Relaxed structures: TiTaO4

Hydrostatic pressure was applied to TiTaO4. The atoms and the lattice relaxed at each pressure.

TiTaO4 (Cmmm), at 2.5 GPa, spin-polarized, relaxed in PBEsol (GPAW):
{"group": "Cmmm", "cell": {"a": 6.602, "b": 6.727, "c": 2.975}, "sites": [["O", "4h", 0.1984, 0, 0.5], ["O", "4i", 0, 0.2972, 0], ["Ta", "2c", 0, 0.5, 0.5], ["Ti", "2a", 0, 0, 0]]}

TiTaO4 (Cmmm), at 5 GPa, spin-polarized, relaxed in PBEsol (GPAW):
{"group": "Cmmm", "cell": {"a": 6.581, "b": 6.703, "c": 2.963}, "sites": [["O", "4h", 0.1983, 0, 0.5], ["O", "4i", 0, 0.2963, 0], ["Ta", "2c", 0, 0.5, 0.5], ["Ti", "2a", 0, 0, 0]]}

TiTaO4 (Cmmm), at 7.5 GPa, spin-polarized, relaxed in PBEsol (GPAW):
{"group": "Cmmm", "cell": {"a": 6.562, "b": 6.682, "c": 2.952}, "sites": [["O", "4h", 0.1983, 0, 0.5], ["O", "4i", 0, 0.2953, 0], ["Ta", "2c", 0, 0.5, 0.5], ["Ti", "2a", 0, 0, 0]]}

TiTaO4 (Cmmm), at 10 GPa, spin-polarized, relaxed in PBEsol (GPAW):
{"group": "Cmmm", "cell": {"a": 6.544, "b": 6.661, "c": 2.942}, "sites": [["O", "4h", 0.1983, 0, 0.5], ["O", "4i", 0, 0.2946, 0], ["Ta", "2c", 0, 0.5, 0.5], ["Ti", "2a", 0, 0, 0]]}
